Relaxed structures: Mo2SSeTe2

One point defect at a time was put into Mo2SSeTe2: S-on-Se antisite; S-on-Mo antisite (next to 3 S and 3 Te); Mo-on-Te antisite (site 1 of 2). The perfect cell has 24 atoms. Its lattice was held, and the atoms relaxed.

A neutral S-on-Se antisite in Mo2SSeTe2 (P3m1), 24-atom cell, relaxed in rev-vdW-DF2 (VASP):
{"group": "P3m1", "cell": {"a": 6.765, "c": 13.292}, "sites": [["Mo", "1a", 0, 0, 0.7445], ["Mo", "1c", "2/3", "1/3", 0.2364], ["Mo", "3d", 0.1667, 0.3334, 0.2369], ["Mo", "3d", 0.5023, 0.0047, 0.7446], ["S", "1a", 0, 0, 0.1265], ["S", "1c", "2/3", "1/3", 0.634], ["S", "3d", 0.0003, 0.5002, 0.1264], ["Se", "3d", 0.1668, 0.3337, 0.6219], ["Te", "1a", 0, 0, 0.3799], ["Te", "1c", "2/3", "1/3", 0.8898], ["Te", "3d", 0.1669, 0.3338, 0.8864], ["Te", "3d", 0.5004, 0.0007, 0.3801]]}

A neutral S-on-Mo antisite (next to 3 S and 3 Te) in Mo2SSeTe2 (P3m1), 24-atom cell, relaxed in rev-vdW-DF2 (VASP):
{"group": "P3m1", "cell": {"a": 6.765, "c": 13.292}, "sites": [["Mo", "1a", 0, 0, 0.7474], ["Mo", "3d", 0.0004, 0.5002, 0.7475], ["Mo", "3d", 0.1659, 0.3319, 0.2405], ["S", "1a", 0, 0, 0.1321], ["S", "1c", "2/3", "1/3", 0.1797], ["S", "3d", 0.0198, 0.5099, 0.1244], ["Se", "1c", "2/3", "1/3", 0.625], ["Se", "3d", 0.1665, 0.3331, 0.6245], ["Te", "1a", 0, 0, 0.3828], ["Te", "1c", "2/3", "1/3", 0.8894], ["Te", "3d", 0.0045, 0.5022, 0.3881], ["Te", "3d", 0.1665, 0.3329, 0.8895]]}

A neutral Mo-on-Te antisite (site 1 of 2) in Mo2SSeTe2 (P3m1), 24-atom cell, spin-polarized, relaxed in rev-vdW-DF2 (VASP):
{"group": "P3m1", "cell": {"a": 6.765, "c": 13.292}, "sites": [["Mo", "1a", 0, 0, 0.378], ["Mo", "1a", 0, 0, 0.7462], ["Mo", "1c", "2/3", "1/3", 0.2382], ["Mo", "3d", 0, 0.5, 0.7439], ["Mo", "3d", 0.1583, 0.3166, 0.2375], ["S", "1a", 0, 0, 0.1211], ["S", "3d", 0.5004, 0.0008, 0.1298], ["Se", "1c", "2/3", "1/3", 0.6217], ["Se", "3d", 0.1647, 0.3293, 0.6216], ["Te", "1c", "2/3", "1/3", 0.8868], ["Te", "3d", 0.1674, 0.3348, 0.8874], ["Te", "3d", 0.5013, 0.0025, 0.3825]]}
